Crystal record: NbPt2Se4Te2 (Cm)

NbPt2Se4Te2 was built from MoPt2Se4Te2 (Cm; itself made from PtSe2 by substitution) by replacing Mo by Nb.

Method
Structure relaxed by rev-vdW-DF2 in the program VASP.

Computing times, on virtual CPUs of a shared Intel Xeon server
Method | k-points | One run
rev-vdW-DF2 (VASP) | 8×5×8 | not given
r2SCAN+rVV10 (VASP) | 8×5×8 | not given
PBEsol+DMFT (w2dynamics) | 10×6×10 | 13 min on 16 CPUs
One run is the wall time to compute the 9-atom cell from scratch, at fixed geometry with those k-points, plus any analysis of its bands, orbitals and charges, which differs between methods. DMFT's k-points and times are for primitive cells, which can have fewer atoms, and one run covers its bands and all the iterations of its loop.

The density of states is a broadened average over interpolated bands, and can be 20% or more from the value at the Fermi level itself. A review of the runs doubts the density of states, as the average over energy may be far from the value at the Fermi level itself, and can even change the other way.

Properties
Property | rev-vdW-DF2
Formation energy (eV/atom) | −0.440
Volume per atom (Å³) | 23.23
Density of states at E_F (states/eV per atom) | 0.48

It has no band gap in rev-vdW-DF2, and the states at the Fermi level are mainly Nb d, Pt d and Se p. Dynamical mean-field theory (PBEsol+DMFT in w2dynamics; U = 3 eV and J = 0.48 eV on Nb d; a static U of 3 eV on Se p and 2 eV on Te p) describes the paramagnet at 600 K. Such results depend on U and J, and some true Mott insulators stay metals. The paramagnet is a Fermi liquid. It has a mass enhancement of 1.1 and no large unscreened d moment.

Structure
The crystal is monoclinic (Cm). Its primitive cell in JSON:
{"lattice_angstrom": [[0.0, 3.7182, 0.0], [0.0864, 0.0, 5.8573], [9.6031, -1.8591, 0.1202]], "species": ["Se", "Se", "Se", "Se", "Nb", "Te", "Te", "Pt", "Pt"], "fractional": [[0.5648, 0.7658, 0.1296], [0.7798, 0.2871, 0.5596], [0.8875, 0.7678, 0.775], [0.221, 0.7034, 0.442], [0.3114, 0.9913, 0.6227], [0.4403, 0.2551, 0.8806], [0.1122, 0.2452, 0.2245], [0.0011, 0.9918, 0.0023], [0.6819, 0.9926, 0.3637]]}